Orthorhombic CaMg5Ga2 from first principles

The starting structure is a calculated one from the Alexandria database (agm003476259).

Structure relaxed by r2SCAN in our DFT code. Relaxed separately: PBEsol (our DFT code) and the machine-learned potential SevenNet-0.

Computing times, on virtual CPUs of a shared Intel Xeon server
Method | k-points | One run
r2SCAN (our DFT code) | 9×9×9 | 2.2 min on 2 CPUs
r2SCAN (VASP) | 9×9×9 | not given
PBEsol (our DFT code) | 9×9×9 | 98 s on 2 CPUs
r2SCAN+SOC (our DFT code) | 9×9×9 | 2.6 min on 4 CPUs
HSE06 (our DFT code) | 9×9×9 | 2.1 min on 16 CPUs
SevenNet-0 | n/a | under 1 s on 1 CPU
One run is the wall time to compute the 8-atom cell from scratch, at fixed geometry with those k-points, plus any analysis of its bands, orbitals and charges, which differs between methods.

The density of states is a broadened average over interpolated bands, and can be 20% or more from the value at the Fermi level itself.

{"space_group": "Immm (No. 71)", "abc_angstrom": [4.131, 8.395, 10.552], "angles": [90, 90, 90], "sites": [["Mg", "2d", 0, 0.5, 0], ["Mg", "8l", 0, 0.1873, 0.346], ["Ca", "2a", 0, 0, 0], ["Ga", "4j", 0.5, 0, 0.2327]]}

Property | r2SCAN | PBEsol | SevenNet-0
Formation energy (eV/atom) | −0.212 | −0.190 | −0.187
Volume per atom (Å³) | 22.87 | 22.58 | 23.34
Bulk modulus (GPa) | n/a | n/a | 35
Density of states at E_F (states/eV per atom) | 0.34 | 0.37 | n/a
Highest phonon at Γ (cm⁻¹) | n/a | 279 | 227

It has no band gap in r2SCAN, and the states at the Fermi level are mainly Ga p and Mg p. It has none in HSE06 either.

At 0 K, SevenNet-0 finds no imaginary vibration in a supercell of 64 atoms.